SrAg2SiS3Se (P1)

This crystal was modelled from BaAg2SiS3Se (P1) by replacing Ba by Sr.

The DFT code relaxed the cell in r2SCAN, with the DFT code's soft PAW datasets, plane waves to 500 eV, Gaussian smearing of 0.02 eV. A copy was also relaxed with the hybrid HSE06, PBEsol and the machine-learned potential PET-OMAD-S.

Computing times, on virtual CPUs of a shared AMD EPYC server
Method | k-points | One run
r2SCAN | 5×5×6 | 2.9 min on 1 CPU
PBEsol | 5×5×6 | 89 s on 1 CPU
r2SCAN+SOC | 5×5×6 | 2.7 min on 2 CPUs
HSE06 | 3×3×3 | 92 s on 1 CPU
PET-OMAD-S | n/a | under 1 s on 1 CPU
One run is the wall time to compute the 8-atom cell from scratch, at fixed geometry with those k-points, plus any analysis of its bands, orbitals and charges, which differs between methods. Semilocal runs correct the energies, forces and stresses of HSE06 for a coarse k-mesh, and a single run's time leaves them out.

The formation energy's elemental references include the S8 molecule. The HSE06 k-mesh is coarse, which can put its gap about 0.05 eV off.

Property | r2SCAN | HSE06 | PBEsol | PET-OMAD-S
Band gap (eV) | 1.00 | 1.53 | 0.46 | n/a
Formation energy (eV/atom) | −0.997 | −0.956 | −0.852 | −0.853
Volume per atom (Å³) | 22.79 | 22.99 | 21.87 | 21.87
Bulk modulus (GPa) | n/a | n/a | 51 | 48
Harmonic-mean electron mass (m_e) | 0.266 | n/a | 0.241 | n/a
Harmonic-mean hole mass (m_e) | 0.41 | n/a | 0.35 | n/a
Shear modulus (GPa) | n/a | n/a | 18 | 18

In r2SCAN the gap is indirect; the valence edge is mainly S p and Ag d; the conduction edge is mainly Ag s and S s.

At 0 K, r2SCAN finds no imaginary vibration at the zone centre.

The crystal is triclinic, P1 (No. 1), with a = 6.167 Å, b = 6.189 Å, c = 6.190 Å, α = 111.9°, β = 102.8°, γ = 112.9°. Its sites are Si (0.285, 0.484, 0.796); S (0.949, 0.488, 0.826), (0.318, 0.492, 0.463), (0.274, 0.130, 0.782); Se (0.637, 0.872, 0.154); Ag (0.008, 0.995, 0.009), (0.597, 0.995, 0.626); Sr (0.800, 0.501, 0.312). Si has 3 S at 2.13 and 1 Se at 2.29 Å.